Relaxed structures: FeCr2S4

Biaxial strain was applied to FeCr2S4 in the (001) plane. Positive strain is tensile. The atoms and the rest of the lattice relaxed, so that the only stress is the imposed one.

FeCr2S4 (C2/m), -0.8% biaxial strain in the (001) plane, relaxed in r2SCAN:
{"group": "C2/m", "cell": {"a": 11.568, "b": 3.142, "c": 5.703, "beta": 115.33}, "sites": [["Cr", "4i", 0.2386, 0.5, 0.6847], ["Fe", "2a", 0, 0, 0], ["S", "4i", 0.1035, 0, 0.4368], ["S", "4i", 0.1362, 0.5, 0.9778]]}

FeCr2S4 (C2/m), -0.8% biaxial strain in the (001) plane, relaxed in PBEsol:
{"group": "C2/m", "cell": {"a": 11.341, "b": 3.077, "c": 5.638, "beta": 114.98}, "sites": [["Cr", "4i", 0.238, 0.5, 0.6852], ["Fe", "2a", 0, 0, 0], ["S", "4i", 0.0996, 0, 0.4353], ["S", "4i", 0.1383, 0.5, 0.9781]]}

FeCr2S4 (C2/m), -0.8% biaxial strain in the (001) plane, relaxed in HSE06:
{"group": "C2/m", "cell": {"a": 11.419, "b": 3.166, "c": 5.688, "beta": 115.7}, "sites": [["Cr", "4i", 0.2374, 0.5, 0.6855], ["Fe", "2a", 0, 0, 0], ["S", "4i", 0.1025, 0, 0.4366], ["S", "4i", 0.1365, 0.5, 0.9782]]}

FeCr2S4 (C2/m), -1.6% biaxial strain in the (001) plane, relaxed in r2SCAN:
{"group": "C2/m", "cell": {"a": 11.475, "b": 3.117, "c": 5.71, "beta": 115.09}, "sites": [["Cr", "4i", 0.238, 0.5, 0.6845], ["Fe", "2a", 0, 0, 0], ["S", "4i", 0.1024, 0, 0.4359], ["S", "4i", 0.1368, 0.5, 0.9783]]}

FeCr2S4 (C2/m), -1.6% biaxial strain in the (001) plane, relaxed in PBEsol:
{"group": "C2/m", "cell": {"a": 11.249, "b": 3.052, "c": 5.65, "beta": 114.76}, "sites": [["Cr", "4i", 0.2375, 0.5, 0.6849], ["Fe", "2a", 0, 0, 0], ["S", "4i", 0.0985, 0, 0.4343], ["S", "4i", 0.139, 0.5, 0.9785]]}

FeCr2S4 (C2/m), -1.6% biaxial strain in the (001) plane, relaxed in HSE06:
{"group": "C2/m", "cell": {"a": 11.326, "b": 3.14, "c": 5.69, "beta": 115.48}, "sites": [["Cr", "4i", 0.2367, 0.5, 0.6851], ["Fe", "2a", 0, 0, 0], ["S", "4i", 0.1009, 0, 0.4354], ["S", "4i", 0.1371, 0.5, 0.9789]]}

FeCr2S4 (C2/m), -2.4% biaxial strain in the (001) plane, relaxed in r2SCAN:
{"group": "C2/m", "cell": {"a": 11.382, "b": 3.091, "c": 5.719, "beta": 114.86}, "sites": [["Cr", "4i", 0.2375, 0.5, 0.6843], ["Fe", "2a", 0, 0, 0], ["S", "4i", 0.1013, 0, 0.435], ["S", "4i", 0.1375, 0.5, 0.9788]]}

FeCr2S4 (C2/m), -2.4% biaxial strain in the (001) plane, relaxed in PBEsol:
{"group": "C2/m", "cell": {"a": 11.158, "b": 3.027, "c": 5.662, "beta": 114.55}, "sites": [["Cr", "4i", 0.237, 0.5, 0.6846], ["Fe", "2a", 0, 0, 0], ["S", "4i", 0.0975, 0, 0.4332], ["S", "4i", 0.1397, 0.5, 0.9789]]}

FeCr2S4 (C2/m), -2.4% biaxial strain in the (001) plane, relaxed in HSE06:
{"group": "C2/m", "cell": {"a": 11.234, "b": 3.115, "c": 5.692, "beta": 115.25}, "sites": [["Cr", "4i", 0.236, 0.5, 0.6848], ["Fe", "2a", 0, 0, 0], ["S", "4i", 0.0993, 0, 0.4345], ["S", "4i", 0.1377, 0.5, 0.9795]]}

FeCr2S4 (C2/m), -2.4% biaxial strain in the (001) plane, other dimensions held, relaxed in r2SCAN:
{"group": "C2/m", "cell": {"a": 11.382, "b": 3.091, "c": 5.672, "beta": 115.03}, "sites": [["Cr", "4i", 0.2377, 0.5, 0.6847], ["Fe", "2a", 0, 0, 0], ["S", "4i", 0.1011, 0, 0.4357], ["S", "4i", 0.1372, 0.5, 0.9779]]}

FeCr2S4 (C2/m), -2.4% biaxial strain in the (001) plane, other dimensions held, relaxed in PBEsol:
{"group": "C2/m", "cell": {"a": 11.158, "b": 3.027, "c": 5.604, "beta": 114.69}, "sites": [["Cr", "4i", 0.2372, 0.5, 0.685], ["Fe", "2a", 0, 0, 0], ["S", "4i", 0.0972, 0, 0.4343], ["S", "4i", 0.1393, 0.5, 0.978]]}

FeCr2S4 (C2/m), -2.4% biaxial strain in the (001) plane, other dimensions held, relaxed in HSE06:
{"group": "C2/m", "cell": {"a": 11.234, "b": 3.115, "c": 5.66, "beta": 115.4}, "sites": [["Cr", "4i", 0.2362, 0.5, 0.685], ["Fe", "2a", 0, 0, 0], ["S", "4i", 0.0991, 0, 0.4349], ["S", "4i", 0.1375, 0.5, 0.9788]]}
